Relaxed structures: Ca2PtO4

One point defect at a time was put into Ca2PtO4: O vacancy (next to 4 Ca and 1 Pt); Pt-on-Ca antisite. The perfect cell has 28 atoms. Its lattice was held, and the atoms relaxed.

Ca2PtO4 (Pbam), relaxed in r2SCAN+D3(BJ):
{"group": "Pbam", "cell": {"a": 5.71, "b": 9.444, "c": 3.216}, "sites": [["Ca", "4g", 0.0775, 0.316, 0], ["O", "4g", 0.2134, 0.0483, 0], ["O", "4h", 0.1376, 0.8021, 0.5], ["Pt", "2b", 0, 0, 0.5]]}

A neutral O vacancy (next to 4 Ca and 1 Pt) in Ca2PtO4 (Pbam), 28-atom cell, relaxed in HSE06:
27
Lattice="0 0 6.4092 5.7191 0 3.2046 0 9.5439 0" pbc="T T T"
O 2.094 2.943 1.602
Pt 2.803 4.816 1.602
Pt 0.132 9.341 1.602
O 1.299 0.351 3.221
Ca 3.322 1.778 3.231
Ca 0.41 2.986 3.179
O 4.015 4.394 3.193
O 1.59 5.292 3.189
Ca 5.219 6.542 3.164
Ca 2.457 7.847 3.244
O 4.597 8.962 3.209
O 4.861 2.049 4.807
O 2.034 2.977 4.807
Pt 2.811 4.826 4.807
O 3.658 6.678 4.807
O 0.804 7.611 4.807
Pt 0.048 9.478 4.807
O 1.299 0.351 6.392
Ca 3.322 1.778 6.383
Ca 0.41 2.986 6.434
O 4.015 4.394 6.421
O 1.59 5.292 6.425
Ca 2.457 7.847 6.37
O 4.597 8.962 6.404
Ca 5.219 6.542 6.45
O 4.958 1.788 8.012
O 3.544 6.699 8.012

A neutral O vacancy (next to 4 Ca and 1 Pt) in Ca2PtO4 (Pbam), 28-atom cell, relaxed in PBEsol:
27
Lattice="0 0 6.4363 5.7097 0 3.2182 0 9.425 0" pbc="T T T"
O 2.089 2.87 1.609
Pt 2.805 4.751 1.609
Pt 0.125 9.229 1.609
O 1.285 0.371 3.228
Ca 3.331 1.75 3.245
Ca 0.429 2.946 3.193
O 4.015 4.312 3.21
O 1.589 5.237 3.203
Ca 5.204 6.467 3.183
O 4.578 8.852 3.231
Ca 2.428 7.737 3.253
O 4.865 2.024 4.827
O 2.034 2.9 4.827
Pt 2.81 4.763 4.827
O 3.654 6.626 4.827
O 0.802 7.494 4.827
Pt 0.04 9.37 4.827
O 1.285 0.371 6.427
Ca 3.331 1.75 6.41
O 4.015 4.312 6.445
Ca 2.428 7.737 6.402
O 4.578 8.852 6.424
Ca 0.429 2.946 6.461
O 1.589 5.237 6.451
Ca 5.204 6.467 6.471
O 4.941 1.806 8.045
O 3.557 6.64 8.045

A neutral O vacancy (next to 4 Ca and 1 Pt) in Ca2PtO4 (Pbam), 28-atom cell, relaxed in r2SCAN:
27
Lattice="0 0 6.4512 5.7359 0 3.2256 0 9.4908 0" pbc="T T T"
O 2.098 2.899 1.613
Pt 2.817 4.783 1.613
Pt 0.131 9.287 1.613
O 1.3 0.371 3.239
Ca 0.423 2.967 3.2
O 4.036 4.348 3.216
O 1.591 5.271 3.209
Ca 5.231 6.51 3.188
O 4.596 8.917 3.236
Ca 3.341 1.763 3.253
Ca 2.448 7.795 3.262
O 4.885 2.034 4.838
O 2.041 2.931 4.838
Pt 2.822 4.794 4.838
O 3.671 6.661 4.838
O 0.806 7.555 4.838
Pt 0.042 9.436 4.838
O 1.3 0.371 6.438
Ca 3.341 1.763 6.424
Ca 2.448 7.795 6.415
O 4.596 8.917 6.441
Ca 0.423 2.967 6.477
O 4.036 4.348 6.461
O 1.591 5.271 6.468
Ca 5.231 6.51 6.489
O 4.964 1.81 8.064
O 3.569 6.679 8.064

A neutral O vacancy (next to 4 Ca and 1 Pt) in Ca2PtO4 (Pbam), 28-atom cell, relaxed in r2SCAN+D3(BJ):
27
Lattice="0 0 6.4315 5.7098 0 3.2157 0 9.4437 0" pbc="T T T"
O 2.087 2.877 1.608
Pt 2.807 4.757 1.608
Pt 0.129 9.243 1.608
O 1.295 0.375 3.229
Ca 3.323 1.744 3.243
Ca 0.419 2.959 3.191
O 4.026 4.322 3.207
O 1.582 5.246 3.198
Ca 5.212 6.477 3.182
Ca 2.436 7.758 3.249
O 4.567 8.875 3.226
O 4.864 2.018 4.824
O 2.032 2.909 4.824
Pt 2.811 4.769 4.824
O 3.656 6.633 4.824
O 0.804 7.515 4.824
Pt 0.039 9.392 4.824
O 1.295 0.375 6.418
Ca 3.323 1.744 6.404
O 4.026 4.322 6.44
O 1.582 5.246 6.45
Ca 2.436 7.758 6.398
O 4.567 8.875 6.422
Ca 0.419 2.959 6.456
Ca 5.212 6.477 6.465
O 4.938 1.81 8.039
O 3.559 6.648 8.039

A neutral Pt-on-Ca antisite in Ca2PtO4 (Pbam), 28-atom cell, relaxed in HSE06:
28
Lattice="0 0 6.4092 5.7191 0 3.2046 0 9.5439 0" pbc="T T T"
O 1.958 2.968 1.49
Pt 2.786 4.818 1.591
O 0.745 7.659 1.627
Pt 0.051 9.526 1.594
O 1.275 0.429 3.205
Ca 3.34 1.919 3.205
Ca 0.381 3.163 3.205
O 3.883 4.253 3.205
O 1.579 5.259 3.205
Ca 5.301 6.313 3.205
Ca 2.454 7.829 3.205
O 4.539 9.151 3.205
O 5.062 1.915 4.72
Pt 2.786 4.818 4.818
O 3.652 6.623 4.763
O 0.745 7.659 4.782
Pt 0.051 9.526 4.816
O 1.958 2.968 4.919
O 1.333 0.174 6.409
Ca 3.294 1.751 6.409
Pt 0.566 2.665 6.409
O 3.997 4.335 6.409
O 1.713 5.433 6.409
Ca 5.265 6.559 6.409
Ca 2.4 7.698 6.409
O 4.519 9.207 6.409
O 5.062 1.915 8.099
O 3.652 6.623 8.055

A neutral Pt-on-Ca antisite in Ca2PtO4 (Pbam), 28-atom cell, relaxed in PBEsol:
28
Lattice="0 0 6.4363 5.7097 0 3.2182 0 9.425 0" pbc="T T T"
O 1.928 2.911 1.492
Pt 2.789 4.753 1.599
O 0.767 7.541 1.633
Pt 0.046 9.411 1.601
O 1.268 0.455 3.218
Ca 3.321 1.88 3.218
Ca 0.382 3.121 3.218
O 3.898 4.18 3.218
O 1.587 5.206 3.218
Ca 5.301 6.223 3.218
Ca 2.45 7.722 3.218
O 4.525 9.024 3.218
O 5.025 1.917 4.741
Pt 2.789 4.753 4.838
O 3.673 6.563 4.781
O 0.767 7.541 4.804
Pt 0.046 9.411 4.835
O 1.928 2.911 4.944
O 1.336 0.178 6.436
Ca 3.277 1.75 6.436
Pt 0.532 2.65 6.436
O 4.001 4.256 6.436
O 1.715 5.372 6.436
Ca 5.261 6.479 6.436
Ca 2.411 7.604 6.436
O 4.504 9.083 6.436
O 5.025 1.917 8.131
O 3.673 6.563 8.091

A neutral Pt-on-Ca antisite in Ca2PtO4 (Pbam), 28-atom cell, relaxed in r2SCAN:
28
Lattice="0 0 6.4512 5.7359 0 3.2256 0 9.4908 0" pbc="T T T"
O 1.948 2.934 1.499
Pt 2.801 4.789 1.602
O 0.765 7.6 1.635
Pt 0.047 9.475 1.604
O 1.279 0.451 3.226
Ca 3.335 1.892 3.226
Ca 0.384 3.14 3.226
O 3.908 4.214 3.226
O 1.587 5.242 3.226
Ca 5.324 6.27 3.226
Ca 2.461 7.776 3.226
O 4.543 9.088 3.226
O 5.05 1.924 4.754
Pt 2.801 4.789 4.849
O 3.682 6.604 4.794
O 0.765 7.6 4.816
Pt 0.047 9.475 4.847
O 1.948 2.934 4.952
O 1.345 0.183 6.451
Ca 3.299 1.757 6.451
Pt 0.543 2.668 6.451
O 4.022 4.293 6.451
O 1.723 5.412 6.451
Ca 5.282 6.522 6.451
Ca 2.422 7.661 6.451
O 4.523 9.142 6.451
O 5.05 1.924 8.148
O 3.682 6.604 8.109

A neutral Pt-on-Ca antisite in Ca2PtO4 (Pbam), 28-atom cell, relaxed in r2SCAN+D3(BJ):
28
Lattice="0 0 6.4315 5.7098 0 3.2157 0 9.4437 0" pbc="T T T"
O 1.936 2.916 1.496
Pt 2.792 4.764 1.598
O 0.766 7.559 1.629
Pt 0.044 9.429 1.599
O 1.274 0.454 3.216
Ca 3.309 1.872 3.216
Ca 0.38 3.126 3.216
O 3.9 4.188 3.216
O 1.58 5.218 3.216
Ca 5.305 6.234 3.216
Ca 2.453 7.741 3.216
O 4.515 9.041 3.216
O 5.016 1.92 4.743
Pt 2.792 4.764 4.833
O 3.672 6.576 4.778
O 0.766 7.559 4.803
Pt 0.044 9.429 4.832
O 1.936 2.916 4.936
O 1.341 0.188 6.431
Ca 3.282 1.746 6.431
Pt 0.532 2.661 6.431
O 4.011 4.27 6.431
O 1.716 5.385 6.431
Ca 5.263 6.483 6.431
Ca 2.419 7.629 6.431
O 4.496 9.09 6.431
O 5.016 1.92 8.12
O 3.672 6.576 8.085
